Relaxed structures from a DFT study of interstitial F in ZrO2 (P21/c)

They can include metastable forms and reference structures, such as a clean host or a free molecule. Learned potentials proposed many of the starting structures, and made any amorphous part.

A periodic cell (FO96Zr48, charge -1), relaxed in r2SCAN:
145
Lattice="-4.2916 10.4506 -5.2504 -4.2916 -10.4506 -5.2504 -6.8758 0 10.5295" pbc="T T T"
Zr -7.568 0.175 -8.953
O -9.2 1.307 -7.997
O -8.827 -1.344 -7.731
O -6.903 -4.311 -7.069
O -6.86 0.891 -7.079
Zr -10.345 -0.218 -6.754
Zr -8.089 2.378 -6.356
Zr -8.076 -2.799 -6.336
O -6.366 3.484 -6.062
O -6.448 -1.639 -5.834
O -4.526 -9.195 -5.375
O -4.534 -3.937 -5.362
O -9.671 1.278 -5.36
O -4.537 6.483 -5.368
O -4.522 1.258 -5.345
O -9.209 -1.26 -5.101
O -7.333 -3.512 -4.409
O -7.337 1.719 -4.432
O -7.339 6.969 -4.413
Zr -5.591 -7.636 -4.138
Zr -10.778 -2.376 -4.106
Zr -5.621 -2.389 -4.078
Zr -5.614 2.826 -4.139
Zr -5.603 8.066 -4.134
Zr -8.521 -5.006 -3.704
Zr -3.374 -5.002 -3.724
Zr -8.542 0.213 -3.693
Zr -3.377 0.224 -3.711
Zr -8.529 5.444 -3.711
Zr -3.38 5.449 -3.738
O -6.789 -6.114 -3.422
O -11.945 -0.824 -3.436
O -6.796 4.352 -3.43
O -6.82 -0.887 -3.347
O -10.107 -3.886 -2.721
O -4.942 -3.897 -2.708
O -10.107 1.347 -2.726
O -4.951 1.347 -2.72
O -4.945 6.567 -2.743
O -4.462 -6.585 -2.502
O -9.632 -1.337 -2.483
O -4.464 -1.344 -2.478
O -9.623 3.89 -2.5
O -4.464 3.885 -2.502
O -7.773 -4.358 -1.785
O -2.62 -4.351 -1.799
O -12.96 0.884 -1.786
O -7.768 0.89 -1.785
O -2.619 0.872 -1.798
O -7.775 6.099 -1.786
Zr -6.046 -5.45 -1.508
Zr -6.051 -0.22 -1.484
Zr -6.028 5.024 -1.508
Zr -11.242 -0.21 -1.45
Zr -8.984 -2.825 -1.075
Zr -3.8 -2.836 -1.073
Zr -8.938 2.415 -1.093
Zr -3.797 2.4 -1.089
Zr -8.964 7.623 -1.08
O -12.272 -1.991 -1.006
O -7.229 -6.971 -0.8
O -7.223 -1.752 -0.786
O -2.065 -1.737 -0.802
O -7.204 3.503 -0.797
O -2.069 3.493 -0.811
O -7.241 8.715 -0.788
O -10.529 -3.979 -0.089
O -5.375 -3.96 -0.091
O -10.445 1.339 -0.121
O -5.369 1.279 -0.092
O -10.547 6.503 -0.103
O -5.366 6.516 -0.108
O -10.062 -6.501 0.142
O -4.894 -6.499 0.126
O -9.986 -1.296 0.13
O -4.9 -1.267 0.141
O -10.061 3.974 0.126
O -4.882 3.969 0.128
F -12.19 -0.181 0.5
O -8.217 -8.696 0.838
O -8.202 -3.492 0.845
O -8.178 1.746 0.846
O -3.043 1.743 0.831
O -13.474 1.887 0.916
O -8.225 6.982 0.857
Zr -6.479 -7.615 1.121
Zr -6.485 -2.393 1.125
Zr -11.711 -2.32 1.089
Zr -11.643 2.825 1.126
Zr -6.466 2.838 1.121
Zr -9.412 -4.99 1.542
Zr -9.41 0.23 1.522
Zr -4.239 0.224 1.542
Zr -9.395 5.428 1.53
O -7.666 -6.092 1.826
O -7.665 -0.864 1.826
O -2.525 -0.874 1.818
O -12.793 4.393 1.823
O -7.645 4.365 1.807
O -13.109 -1.312 2.244
O -5.812 -3.881 2.532
O -10.976 -3.84 2.519
O -10.99 1.339 2.531
O -5.816 1.346 2.535
O -10.974 6.57 2.523
O -10.497 -6.554 2.77
O -10.529 -1.303 2.751
O -5.337 -1.342 2.763
O -10.496 3.862 2.755
O -5.332 3.881 2.764
O -10.484 9.109 2.759
O -8.658 -4.357 3.474
O -8.655 0.866 3.461
O -3.488 0.881 3.457
O -8.702 5.982 3.464
Zr -6.918 -5.444 3.742
Zr -6.917 -0.214 3.741
Zr -12.065 -5.422 3.754
Zr -12.075 -0.281 3.811
Zr -12.058 5.003 3.756
Zr -6.919 5.004 3.753
Zr -9.812 7.582 4.13
Zr -9.845 -8.04 4.184
Zr -9.839 -2.824 4.16
Zr -9.836 2.38 4.17
Zr -4.678 2.399 4.171
O -8.089 -6.982 4.448
O -8.104 -1.738 4.448
O -8.088 3.456 4.449
O -6.25 1.267 5.157
O -10.93 -6.467 5.391
O -10.914 -1.284 5.414
O -5.774 -1.264 5.383
O -10.915 3.948 5.394
O -10.873 9.163 5.399
O -9.056 6.912 6.021
O -9.082 -3.475 6.088
O -9.075 1.737 6.098
Zr -7.343 -2.39 6.369
Zr -7.347 2.833 6.376
Zr -5.104 0.228 6.793
O -8.523 -0.871 7.09
O -8.53 4.352 7.092
O -6.69 1.353 7.782
Zr -7.753 -0.219 9.015

A periodic cell (FO96Zr48, charge +1), relaxed in r2SCAN:
145
Lattice="-4.2916 10.4506 -5.2504 -4.2916 -10.4506 -5.2504 -6.8758 0 10.5295" pbc="T T T"
Zr -7.784 0.286 -9.023
O -8.752 -1.324 -7.76
O -6.88 0.876 -7.178
O -7.014 -4.482 -7.014
O -6.107 -2.054 -6.878
Zr -10.361 -0.235 -6.752
Zr -8.12 -2.843 -6.359
Zr -8.089 2.378 -6.356
O -6.362 3.465 -6.074
O -6.629 -1.312 -5.697
O -4.561 -9.175 -5.366
O -4.545 -3.961 -5.351
O -9.666 1.256 -5.366
O -4.506 1.264 -5.365
O -4.509 6.495 -5.357
O -9.245 -1.286 -5.119
O -7.31 -3.487 -4.477
O -7.321 1.683 -4.466
O -7.347 6.961 -4.415
Zr -5.645 -7.6 -4.152
Zr -10.789 -2.402 -4.13
Zr -5.583 -2.406 -4.068
Zr -5.622 2.827 -4.144
Zr -5.62 8.055 -4.143
Zr -8.525 -4.995 -3.733
Zr -3.382 -5.019 -3.726
Zr -8.537 0.196 -3.71
Zr -3.378 0.217 -3.724
Zr -8.539 5.431 -3.711
Zr -3.386 5.434 -3.717
O -6.798 -6.082 -3.442
O -11.962 -0.871 -3.431
O -6.834 -0.931 -3.35
O -6.81 4.336 -3.439
O -4.975 -9.1 -2.744
O -10.104 -3.888 -2.725
O -4.948 -3.893 -2.707
O -10.107 1.331 -2.733
O -4.962 1.328 -2.74
O -4.972 6.585 -2.73
O -4.474 -6.579 -2.506
O -9.632 -1.353 -2.498
O -4.466 -1.354 -2.494
O -9.63 3.871 -2.498
O -4.487 3.867 -2.518
O -2.625 -4.365 -1.798
O -7.762 -4.341 -1.816
O -12.948 0.856 -1.782
O -7.78 0.875 -1.797
O -2.642 0.857 -1.808
O -7.79 6.082 -1.792
Zr -6.044 -5.458 -1.506
Zr -11.205 -0.223 -1.514
Zr -6.051 -0.222 -1.494
Zr -6.053 4.998 -1.516
Zr -8.944 -2.829 -1.097
Zr -3.803 -2.845 -1.074
Zr -8.967 2.391 -1.088
Zr -3.823 2.388 -1.099
Zr -8.977 7.608 -1.084
O -7.233 -6.972 -0.808
O -12.358 -1.785 -0.815
O -2.068 -1.754 -0.814
O -7.231 -1.744 -0.781
O -7.234 3.481 -0.803
O -2.074 3.45 -0.831
O -7.252 8.696 -0.81
O -10.547 -3.953 -0.088
O -5.386 -3.972 -0.092
O -10.545 1.262 -0.097
O -5.392 1.269 -0.098
O -10.557 6.488 -0.091
O -5.384 6.491 -0.11
O -10.054 -6.489 0.126
O -4.891 -6.516 0.12
O -10.041 -1.275 0.111
O -4.902 -1.275 0.134
O -10.067 3.955 0.133
O -4.902 3.958 0.119
O -8.217 -8.712 0.835
O -8.217 -3.492 0.834
O -8.212 1.747 0.834
O -3.074 1.745 0.828
O -13.405 1.763 0.823
O -8.227 6.958 0.841
O -13.382 -3.408 0.914
Zr -6.475 -7.635 1.108
Zr -11.563 -2.484 1.071
Zr -6.479 -2.404 1.126
Zr -11.649 2.835 1.108
Zr -6.475 2.833 1.116
F -12.704 -0.669 1.545
Zr -9.38 0.214 1.521
Zr -4.249 0.215 1.541
Zr -9.406 5.438 1.549
Zr -9.376 -5.028 1.555
O -7.656 -6.106 1.825
O -7.665 -0.875 1.823
O -2.504 -0.868 1.814
O -12.813 4.358 1.827
O -7.667 4.354 1.829
O -10.966 -3.9 2.535
O -5.825 -3.892 2.533
O -10.982 1.344 2.531
O -5.826 1.343 2.529
O -10.975 6.564 2.54
O -10.53 -1.33 2.699
O -5.326 3.882 2.745
O -10.497 -6.574 2.758
O -5.346 -1.352 2.759
O -10.492 3.872 2.761
O -10.496 9.097 2.762
O -8.655 -4.358 3.475
O -8.665 0.858 3.462
O -3.498 0.862 3.46
O -8.654 6.077 3.492
Zr -6.914 -5.446 3.747
Zr -6.92 -0.224 3.748
Zr -11.997 -0.119 3.728
Zr -6.905 4.998 3.728
Zr -12.086 -5.447 3.761
Zr -12.059 5.008 3.758
Zr -9.835 -8.053 4.158
Zr -9.859 -2.83 4.169
Zr -9.804 2.41 4.174
Zr -4.678 2.39 4.162
Zr -9.825 7.624 4.175
O -8.1 -6.975 4.444
O -8.126 -1.74 4.45
O -8.078 3.471 4.447
O -6.255 1.267 5.156
O -10.932 -6.491 5.388
O -10.968 -1.277 5.375
O -5.788 -1.276 5.382
O -10.92 3.951 5.393
O -10.91 9.202 5.392
O -9.099 -3.478 6.091
O -9.076 1.749 6.103
Zr -7.352 -2.408 6.37
Zr -7.335 2.83 6.377
Zr -5.11 0.212 6.789
O -8.533 -0.879 7.082
O -8.511 4.379 7.059
O -6.687 1.337 7.785
Zr -7.782 -0.226 8.991

A periodic cell (FO96Zr48, charge +3), relaxed in r2SCAN:
145
Lattice="-4.2916 10.4506 -5.2504 -4.2916 -10.4506 -5.2504 -6.8758 0 10.5295" pbc="T T T"
Zr -7.692 0.222 -8.963
O -8.786 -1.347 -7.759
O -6.92 -4.352 -7.058
O -6.945 0.87 -7.018
Zr -10.355 -0.214 -6.778
Zr -8.107 -2.843 -6.356
Zr -8.117 2.402 -6.327
O -6.382 -1.737 -6.054
O -6.347 -6.946 -6.049
O -6.375 3.468 -6.045
O -4.538 -9.173 -5.353
O -4.524 -3.94 -5.361
O -4.508 1.276 -5.373
O -4.54 6.492 -5.356
O -9.683 1.258 -5.346
O -9.203 -1.268 -5.138
O -7.356 -3.474 -4.429
O -7.376 6.974 -4.412
O -7.371 1.729 -4.317
Zr -5.617 -2.406 -4.16
Zr -5.608 2.827 -4.156
Zr -5.605 -7.608 -4.125
Zr -10.797 -2.399 -4.149
Zr -5.613 8.053 -4.136
Zr -8.56 0.142 -3.77
Zr -3.308 0.221 -3.779
Zr -8.538 -4.993 -3.719
Zr -3.385 -4.994 -3.727
Zr -8.492 5.404 -3.698
Zr -3.384 5.437 -3.727
O -6.813 -6.078 -3.418
O -11.936 -0.841 -3.431
O -6.755 -0.846 -3.389
O -6.776 4.362 -3.438
O -4.97 -9.103 -2.718
O -10.152 -3.9 -2.722
O -4.955 -3.873 -2.721
O -4.917 1.336 -2.75
O -9.994 1.354 -2.69
O -4.965 6.558 -2.726
O -4.484 -6.567 -2.492
O -9.632 -1.362 -2.503
O -4.377 -1.366 -2.531
O -9.65 3.905 -2.479
O -4.469 3.872 -2.512
O -2.63 -4.375 -1.791
O -7.771 -4.251 -1.794
O -12.928 0.888 -1.778
O -2.638 0.861 -1.807
O -7.794 6.065 -1.764
Zr -5.751 -0.167 -1.595
O -7.788 0.684 -1.604
Zr -6.064 -5.439 -1.526
Zr -11.23 -0.22 -1.508
Zr -6.039 5.004 -1.51
Zr -9.135 -2.896 -1.108
Zr -3.757 -2.859 -1.096
Zr -3.756 2.441 -1.086
Zr -8.964 7.619 -1.072
Zr -9.045 2.512 -1.021
O -7.39 -1.563 -0.869
O -7.222 3.397 -0.86
O -7.231 -6.956 -0.802
O -12.384 -1.755 -0.806
O -2.071 -1.743 -0.815
O -7.246 8.708 -0.809
O -7.723 -0.207 -0.429
O -10.576 -3.982 -0.085
O -5.417 -3.932 -0.089
O -10.576 1.274 -0.083
O -5.327 1.286 -0.122
O -10.543 6.493 -0.096
O -5.394 6.5 -0.098
O -10.055 -6.49 0.133
O -4.908 -6.483 0.133
O -10.093 -1.28 0.143
O -4.97 -1.286 0.091
O -10.071 3.954 0.129
O -4.917 3.973 0.12
O -8.198 -8.696 0.843
O -8.197 -3.432 0.794
O -3.051 1.763 0.847
O -8.234 6.989 0.847
O -13.388 -3.474 0.85
O -13.393 1.755 0.859
O -8.264 1.777 0.871
Zr -6.473 -7.617 1.126
Zr -6.395 -2.543 1.138
Zr -11.675 -2.387 1.148
Zr -6.481 2.823 1.112
Zr -11.694 2.851 1.139
Zr -9.395 -5.001 1.549
Zr -4.235 0.235 1.533
Zr -9.523 0.269 1.532
Zr -9.403 5.454 1.559
O -7.657 -6.072 1.814
F -7.734 -0.958 1.825
O -12.828 -0.853 1.846
O -2.538 -0.879 1.811
O -12.824 4.372 1.844
O -7.663 4.358 1.791
O -10.966 -3.859 2.539
O -5.798 -3.894 2.53
O -5.856 1.319 2.51
O -10.999 1.354 2.529
O -10.979 6.572 2.541
O -5.432 -1.354 2.728
O -5.336 3.872 2.746
O -10.474 -6.542 2.764
O -10.491 -1.312 2.759
O -10.495 3.878 2.755
O -10.477 9.113 2.768
O -8.639 -4.319 3.441
O -8.646 0.837 3.419
O -3.522 0.862 3.45
O -8.659 6.08 3.467
Zr -6.953 -5.426 3.748
Zr -6.943 4.97 3.73
Zr -12.052 -5.417 3.753
Zr -12.087 -0.213 3.775
Zr -6.885 -0.168 3.821
Zr -12.053 5.002 3.767
Zr -9.848 -8.044 4.181
Zr -9.824 -2.799 4.172
Zr -9.817 2.395 4.16
Zr -4.662 2.415 4.17
Zr -9.84 7.621 4.175
O -8.074 -1.726 4.428
O -8.084 3.457 4.44
O -8.103 -6.957 4.459
O -6.236 1.274 5.168
O -10.911 -6.476 5.4
O -10.92 -1.264 5.38
O -5.753 -1.255 5.388
O -10.908 3.951 5.381
O -10.924 9.187 5.4
O -9.075 -3.467 6.092
O -9.041 1.741 6.066
Zr -7.33 -2.4 6.374
Zr -7.327 2.853 6.387
Zr -5.1 0.231 6.811
O -8.482 -0.85 7.064
O -8.519 4.357 7.083
O -6.676 1.365 7.799
Zr -7.76 -0.209 9.013

A periodic cell (FO96Zr48, atomic moments summing to 0.9 μB), relaxed in r2SCAN:
145
Lattice="-4.2916 10.4506 -5.2504 -4.2916 -10.4506 -5.2504 -6.8758 0 10.5295" pbc="T T T"
Zr -7.638 0.222 -8.96
O -9.213 1.318 -7.997
O -8.823 -1.343 -7.739
O -6.916 -4.32 -7.074
O -6.855 0.893 -7.099
Zr -10.36 -0.223 -6.754
Zr -8.087 2.383 -6.353
Zr -8.133 -2.831 -6.347
O -6.367 3.486 -6.064
O -6.44 -1.662 -5.991
O -4.534 -9.198 -5.361
O -4.539 -3.935 -5.378
O -9.672 1.269 -5.36
O -4.532 6.488 -5.366
O -4.512 1.279 -5.334
O -9.214 -1.272 -5.111
O -7.342 -3.497 -4.435
O -7.335 1.716 -4.443
O -7.346 6.967 -4.418
Zr -5.611 -7.624 -4.145
Zr -10.791 -2.38 -4.106
Zr -5.617 -2.409 -4.114
Zr -5.62 2.835 -4.136
Zr -5.612 8.062 -4.141
Zr -8.532 -5.01 -3.712
Zr -3.379 -5.003 -3.731
Zr -8.547 0.209 -3.705
Zr -3.368 0.225 -3.702
Zr -8.537 5.442 -3.716
Zr -3.385 5.445 -3.736
O -6.797 -6.105 -3.433
O -6.805 -0.887 -3.42
O -11.944 -0.821 -3.438
O -6.804 4.351 -3.43
O -10.111 -3.889 -2.72
O -4.954 -3.887 -2.73
O -10.117 1.336 -2.718
O -4.951 1.345 -2.725
O -4.958 6.569 -2.736
O -4.47 -6.581 -2.508
O -4.469 -1.35 -2.497
O -9.634 -1.339 -2.489
O -9.625 3.879 -2.499
O -4.472 3.883 -2.504
O -7.776 -4.359 -1.8
O -2.63 -4.353 -1.806
O -12.973 0.849 -1.751
O -7.772 0.873 -1.801
O -2.621 0.868 -1.795
O -7.788 6.093 -1.787
Zr -6.05 -5.456 -1.511
Zr -6.048 -0.222 -1.508
Zr -6.052 5.005 -1.508
Zr -11.253 -0.235 -1.446
Zr -8.967 -2.825 -1.093
Zr -3.806 -2.834 -1.083
Zr -8.96 2.389 -1.092
Zr -3.809 2.395 -1.091
Zr -8.971 7.62 -1.084
O -12.263 -1.998 -1.009
O -7.232 -6.973 -0.802
O -7.222 -1.752 -0.81
O -2.063 -1.742 -0.806
O -7.224 3.481 -0.806
O -2.078 3.491 -0.817
O -7.245 8.706 -0.792
O -10.537 -3.972 -0.083
O -5.38 -3.963 -0.104
O -10.499 1.295 -0.101
O -5.38 1.267 -0.101
O -10.55 6.495 -0.104
O -5.386 6.499 -0.103
O -10.058 -6.495 0.135
O -4.896 -6.502 0.122
O -10.004 -1.303 0.124
O -4.903 -1.27 0.129
O -10.067 3.957 0.126
O -4.897 3.958 0.124
F -12.299 -0.299 0.672
O -8.224 -8.694 0.849
O -8.205 -3.493 0.832
O -8.201 1.736 0.838
O -3.056 1.745 0.831
O -13.474 1.879 0.907
O -8.234 6.982 0.858
Zr -6.476 -7.626 1.12
Zr -11.64 -2.423 1.058
Zr -6.483 -2.395 1.115
Zr -11.65 2.829 1.127
Zr -6.476 2.825 1.114
Zr -9.39 -5.008 1.541
Zr -9.41 0.216 1.529
Zr -4.247 0.218 1.537
Zr -9.4 5.426 1.529
O -7.659 -6.096 1.825
O -7.671 -0.873 1.823
O -2.525 -0.873 1.815
O -12.799 4.394 1.82
O -7.652 4.356 1.805
O -13.123 -1.361 2.327
O -10.966 -3.86 2.515
O -5.819 -3.884 2.524
O -10.997 1.336 2.546
O -5.824 1.341 2.531
O -10.978 6.568 2.523
O -10.54 -1.313 2.741
O -10.495 -6.559 2.765
O -5.343 -1.346 2.757
O -10.501 3.862 2.754
O -5.335 3.877 2.755
O -10.485 9.102 2.758
O -8.653 -4.359 3.471
O -8.664 0.859 3.463
O -3.497 0.875 3.459
O -8.702 5.981 3.463
Zr -12.074 -5.43 3.747
Zr -6.912 -5.449 3.742
Zr -6.916 -0.215 3.741
Zr -6.92 4.998 3.739
Zr -12.011 -0.203 3.825
Zr -12.063 5.008 3.754
Zr -9.815 7.583 4.128
Zr -9.844 -8.041 4.182
Zr -9.832 -2.829 4.156
Zr -9.82 2.398 4.175
Zr -4.68 2.397 4.17
O -8.092 -6.986 4.444
O -8.109 -1.737 4.448
O -8.079 3.455 4.446
O -6.252 1.266 5.158
O -10.937 -6.47 5.385
O -10.93 -1.266 5.402
O -5.777 -1.265 5.383
O -10.916 3.953 5.392
O -10.867 9.171 5.405
O -9.051 6.919 6.024
O -9.091 -3.471 6.084
O -9.07 1.742 6.102
Zr -7.346 -2.394 6.367
Zr -7.339 2.83 6.379
Zr -5.105 0.223 6.796
O -8.523 -0.874 7.091
O -8.529 4.356 7.083
O -6.688 1.349 7.789
Zr -7.755 -0.224 9.013

A periodic cell (FO96Zr48, charge +2, atomic moments summing to 0.9 μB), relaxed in r2SCAN:
145
Lattice="-4.2916 10.4506 -5.2504 -4.2916 -10.4506 -5.2504 -6.8758 0 10.5295" pbc="T T T"
Zr -7.693 0.225 -8.971
O -8.792 -1.337 -7.753
O -6.925 -4.343 -7.053
O -6.928 0.886 -7.06
Zr -10.357 -0.208 -6.767
Zr -8.114 2.401 -6.352
Zr -8.114 -2.829 -6.347
O -6.385 3.498 -6.057
O -6.357 -6.941 -6.044
O -6.394 -1.723 -6.047
O -4.539 -9.172 -5.353
O -4.531 -3.939 -5.355
O -4.516 1.274 -5.38
O -4.549 6.493 -5.357
O -9.689 1.278 -5.349
O -9.216 -1.263 -5.129
O -7.335 1.717 -4.452
O -7.362 -3.48 -4.425
O -7.377 6.971 -4.424
Zr -5.612 2.841 -4.166
Zr -5.616 -7.607 -4.129
Zr -10.79 -2.39 -4.141
Zr -5.627 -2.39 -4.144
Zr -5.626 8.057 -4.138
Zr -3.339 0.217 -3.751
Zr -8.544 -4.997 -3.72
Zr -3.393 -4.987 -3.722
Zr -8.548 0.221 -3.744
Zr -8.501 5.413 -3.709
Zr -3.395 5.444 -3.719
O -6.822 -6.083 -3.418
O -11.952 -0.863 -3.417
O -6.814 -0.879 -3.389
O -6.804 4.336 -3.418
O -4.919 1.358 -2.758
O -4.973 -9.099 -2.725
O -10.165 -3.906 -2.723
O -4.974 -3.866 -2.719
O -10.086 1.332 -2.708
O -4.972 6.571 -2.728
O -4.49 -6.556 -2.5
O -9.629 -1.358 -2.481
O -4.442 -1.334 -2.516
O -9.64 3.883 -2.489
O -4.479 3.886 -2.503
O -7.665 1.048 -1.928
O -7.798 -4.293 -1.792
O -2.638 -4.346 -1.799
O -12.941 0.878 -1.771
O -2.624 0.881 -1.807
O -7.784 6.099 -1.791
Zr -5.912 -0.094 -1.595
Zr -6.07 -5.442 -1.523
Zr -11.23 -0.223 -1.501
Zr -6.045 5.014 -1.5
Zr -9.148 -2.912 -1.105
Zr -3.8 -2.823 -1.102
Zr -8.99 2.435 -1.072
Zr -3.767 2.433 -1.092
Zr -8.964 7.618 -1.068
O -7.323 -1.736 -0.87
O -7.245 -6.956 -0.799
O -12.396 -1.759 -0.797
O -2.096 -1.728 -0.803
O -7.258 3.515 -0.774
O -7.256 8.723 -0.796
O -7.616 -0.468 -0.331
O -10.591 -3.992 -0.072
O -5.42 -3.941 -0.095
O -10.555 1.266 -0.091
O -5.334 1.318 -0.116
O -10.543 6.497 -0.097
O -5.399 6.507 -0.095
O -10.063 -6.498 0.143
O -4.917 -6.484 0.127
O -4.986 -1.274 0.111
O -10.07 3.953 0.14
O -4.909 3.974 0.125
O -10.113 -1.299 0.152
O -8.213 -8.705 0.842
O -8.213 -3.455 0.807
O -13.383 1.75 0.85
O -8.209 1.702 0.818
O -3.052 1.749 0.842
O -8.223 6.964 0.838
O -13.394 -3.481 0.852
Zr -6.487 -7.622 1.125
Zr -6.396 -2.545 1.145
Zr -6.48 2.831 1.114
Zr -11.67 2.852 1.131
Zr -11.681 -2.395 1.157
Zr -9.495 0.249 1.51
Zr -4.25 0.229 1.524
Zr -9.4 -5.007 1.562
Zr -9.409 5.441 1.554
O -7.664 -6.083 1.828
O -12.838 -0.865 1.844
O -2.548 -0.885 1.825
O -7.692 4.323 1.839
O -12.83 4.37 1.839
F -7.801 -1.067 1.954
O -10.967 -3.865 2.549
O -5.801 -3.91 2.531
O -10.981 1.343 2.513
O -5.86 1.309 2.516
O -10.98 6.566 2.54
O -5.443 -1.362 2.741
O -10.484 -6.548 2.774
O -10.5 -1.323 2.769
O -10.503 3.872 2.765
O -5.348 3.868 2.754
O -10.488 9.109 2.777
O -8.632 0.853 3.402
O -8.628 -4.322 3.454
O -3.525 0.865 3.451
O -8.664 6.078 3.473
Zr -6.952 4.965 3.747
Zr -12.06 -5.417 3.763
Zr -6.931 -5.45 3.761
Zr -12.084 -0.217 3.765
Zr -6.888 -0.178 3.835
Zr -12.066 5.009 3.761
Zr -9.847 -8.047 4.185
Zr -9.827 -2.808 4.187
Zr -9.824 2.382 4.16
Zr -4.675 2.404 4.17
Zr -9.844 7.616 4.18
O -8.108 -6.959 4.46
O -8.096 -1.707 4.478
O -8.098 3.457 4.462
O -6.248 1.274 5.18
O -10.918 -6.479 5.404
O -10.929 -1.26 5.394
O -5.759 -1.258 5.403
O -10.914 3.952 5.39
O -10.934 9.185 5.403
O -9.075 -3.473 6.097
O -9.049 1.726 6.068
Zr -7.339 -2.396 6.389
Zr -7.343 2.85 6.399
Zr -5.104 0.225 6.822
O -8.509 -0.866 7.094
O -8.533 4.357 7.096
O -6.682 1.359 7.801
Zr -7.771 -0.212 9.019

A periodic cell (FO48Zr24, charge -1), relaxed in r2SCAN:
73
Lattice="6.0144 -5.2253 -5.2696 6.0144 5.2253 -5.2696 3.4302 0 10.5104" pbc="T T T"
O 8.575 0.841 -7.08
Zr 10.317 -0.229 -6.768
Zr 7.386 -2.891 -6.411
Zr 7.362 2.359 -6.38
O 9.176 -1.901 -6.225
O 11.105 1.37 -5.513
O 11.635 -1.359 -5.231
O 6.306 -1.313 -5.161
O 6.279 3.927 -5.187
O 8.168 -3.59 -4.559
F 9.709 -0.187 -4.624
O 8.077 1.761 -4.442
Zr 9.815 -2.351 -4.229
Zr 9.865 2.816 -4.199
Zr 12.055 0.198 -3.828
Zr 6.987 0.152 -3.728
O 8.362 -1.324 -3.143
O 5.4 -3.919 -2.813
O 5.398 1.292 -2.781
O 10.535 1.36 -2.779
O 10.972 -1.334 -2.561
O 5.873 3.851 -2.561
O 5.776 -1.361 -2.518
O 7.751 -4.336 -1.89
O 2.528 0.801 -1.863
O 7.764 0.861 -1.889
O 12.848 0.853 -1.885
Zr 14.564 -0.252 -1.594
Zr 9.43 -0.28 -1.532
Zr 4.266 -0.241 -1.532
Zr 6.602 -2.809 -1.179
Zr 6.534 2.366 -1.157
O 8.293 3.45 -0.871
O 3.084 -1.774 -0.837
O 8.211 -1.644 -0.645
O 4.96 1.25 -0.154
O 10.112 1.228 -0.15
O 5.412 -1.266 0.108
O 10.6 -1.307 0.097
O 7.328 1.649 0.741
O 7.325 -3.557 0.779
O 12.429 1.702 0.773
Zr 8.996 -2.413 1.123
Zr 9.002 2.803 1.06
Zr 0.935 0.189 1.482
Zr 6.082 0.211 1.496
Zr 11.259 0.185 1.5
O 2.68 -0.902 1.785
O 12.992 -0.886 1.786
O 7.787 4.291 1.783
O 7.789 -0.93 1.864
O 9.67 -3.928 2.479
O 9.675 1.306 2.481
O 4.529 1.359 2.462
O 10.155 -1.371 2.727
O 5.005 -1.347 2.726
O 10.134 3.842 2.703
O 6.85 0.873 3.423
Zr 8.57 -0.25 3.721
Zr 3.434 -0.24 3.696
Zr 5.653 -2.862 4.119
Zr 5.651 2.374 4.122
O 7.387 -1.768 4.428
O 7.374 3.471 4.428
O 9.221 -3.994 5.089
O 4.089 1.249 5.102
O 9.223 1.234 5.11
O 4.573 -1.301 5.348
O 6.41 1.718 6.051
Zr 8.141 -2.427 6.334
Zr 8.147 2.806 6.34
Zr 5.231 0.181 6.741
O 6.941 -0.912 7.028
